Relaxed structures: C

Shear strain was applied to pure C between [1-100] and [11-20]. The strain is the decrease of the right angle between them, in hundredths of a radian. Only the atoms relaxed in the strained cells.

C (R-3m), relaxed in r2SCAN+rVV10 (our DFT code):
{"group": "R-3m", "cell": {"a": 2.455, "c": 20.498}, "sites": [["C", "6c", 0, 0, 0.0815], ["C", "6c", 0, 0, 0.2518]]}

C (R-3m), relaxed in BEEF-vdW (VASP):
{"group": "R-3m", "cell": {"a": 2.466, "c": 22.149}, "sites": [["C", "6c", 0, 0, 0.0825], ["C", "6c", 0, 0, 0.2508]]}
